Relaxed structures: ZnSnO3

In ZnSnO3, every Sn atom was replaced by Ge or Hf. Each began in the structure of ZnSnO3, and the atoms and the lattice relaxed within its symmetry.

ZnGeO3 (R3c), held on the lattice of ZnSnO3, relaxed in PBEsol (Quantum ESPRESSO):
{"group": "R3c", "cell": {"a": 5.283, "c": 14.012}, "sites": [["Ge", "6a", 0, 0, 0.0083], ["O", "18b", 0.0509, 0.3457, 0.5671], ["Zn", "6a", 0, 0, 0.2889]]}
